Relaxed structures: CaMgPd2Si2

A uniaxial stress strained CaMgPd2Si2 along [11-20]. Positive strain is tensile. Indices refer to the conventional cell of the ordered crystal (P-3m1). The atoms and the rest of the lattice relaxed, so that the only stress is the imposed one.

CaMgPd2Si2 (P-3m1), relaxed in r2SCAN (VASP):
{"group": "P-3m1", "cell": {"a": 4.235, "c": 7.04}, "sites": [["Ca", "1a", 0, 0, 0], ["Mg", "1b", 0, 0, 0.5], ["Pd", "2d", "1/3", "2/3", 0.3236], ["Si", "2d", "1/3", "2/3", 0.7074]]}

CaMgPd2Si2 (P-3m1), relaxed in PBEsol (VASP):
{"group": "P-3m1", "cell": {"a": 4.224, "c": 6.928}, "sites": [["Ca", "1a", 0, 0, 0], ["Mg", "1b", 0, 0, 0.5], ["Pd", "2d", "1/3", "2/3", 0.3226], ["Si", "2d", "1/3", "2/3", 0.7099]]}

CaMgPd2Si2 (P-3m1), -0.5% uniaxial strain along [11-20], relaxed in r2SCAN (VASP):
{"group": "C2/m", "cell": {"a": 7.35, "b": 4.214, "c": 7.045, "beta": 90.14}, "sites": [["Ca", "2a", 0, 0, 0], ["Mg", "2c", 0, 0, 0.5], ["Pd", "4i", 0.1665, 0.5, 0.3234], ["Si", "4i", 0.1666, 0.5, 0.7075]]}

CaMgPd2Si2 (P-3m1), -0.5% uniaxial strain along [11-20], relaxed in PBEsol (VASP):
{"group": "C2/m", "cell": {"a": 7.332, "b": 4.203, "c": 6.935, "beta": 90.14}, "sites": [["Ca", "2a", 0, 0, 0], ["Mg", "2c", 0, 0, 0.5], ["Pd", "4i", 0.1665, 0.5, 0.3224], ["Si", "4i", 0.1666, 0.5, 0.71]]}

CaMgPd2Si2 (P-3m1), +0.5% uniaxial strain along [11-20], relaxed in r2SCAN (VASP):
{"group": "C2/m", "cell": {"a": 7.321, "b": 4.257, "c": 7.031, "beta": 90.15}, "sites": [["Ca", "2a", 0, 0, 0], ["Mg", "2c", 0, 0, 0.5], ["Pd", "4i", 0.1668, 0.5, 0.6761], ["Si", "4i", 0.1667, 0.5, 0.2927]]}

CaMgPd2Si2 (P-3m1), +0.5% uniaxial strain along [11-20], relaxed in PBEsol (VASP):
{"group": "C2/m", "cell": {"a": 7.303, "b": 4.246, "c": 6.919, "beta": 90.14}, "sites": [["Ca", "2a", 0, 0, 0], ["Mg", "2c", 0, 0, 0.5], ["Pd", "4i", 0.1668, 0.5, 0.677], ["Si", "4i", 0.1667, 0.5, 0.2902]]}

CaMgPd2Si2 (P-3m1), +1% uniaxial strain along [11-20], relaxed in r2SCAN (VASP):
{"group": "C2/m", "cell": {"a": 7.308, "b": 4.278, "c": 7.022, "beta": 90.28}, "sites": [["Ca", "2a", 0, 0, 0], ["Mg", "2c", 0, 0, 0.5], ["Pd", "4i", 0.167, 0.5, 0.6756], ["Si", "4i", 0.1667, 0.5, 0.2928]]}

CaMgPd2Si2 (P-3m1), +1% uniaxial strain along [11-20], relaxed in PBEsol (VASP):
{"group": "C2/m", "cell": {"a": 7.291, "b": 4.267, "c": 6.909, "beta": 90.28}, "sites": [["Ca", "2a", 0, 0, 0], ["Mg", "2c", 0, 0, 0.5], ["Pd", "4i", 0.1669, 0.5, 0.6766], ["Si", "4i", 0.1668, 0.5, 0.2903]]}

CaMgPd2Si2 (P-3m1), +1% uniaxial strain along [11-20], other dimensions held, relaxed in r2SCAN (VASP):
{"group": "C2/m", "cell": {"a": 7.336, "b": 4.278, "c": 7.038, "beta": 90.0}, "sites": [["Ca", "2a", 0, 0, 0], ["Mg", "2c", 0, 0, 0.5], ["Pd", "4i", 0.1667, 0.5, 0.675], ["Si", "4i", 0.167, 0.5, 0.2933]]}

CaMgPd2Si2 (P-3m1), +1% uniaxial strain along [11-20], other dimensions held, relaxed in PBEsol (VASP):
{"group": "C2/m", "cell": {"a": 7.317, "b": 4.267, "c": 6.928, "beta": 90.0}, "sites": [["Ca", "2a", 0, 0, 0], ["Mg", "2c", 0, 0, 0.5], ["Pd", "4i", 0.1667, 0.5, 0.6761], ["Si", "4i", 0.167, 0.5, 0.2909]]}
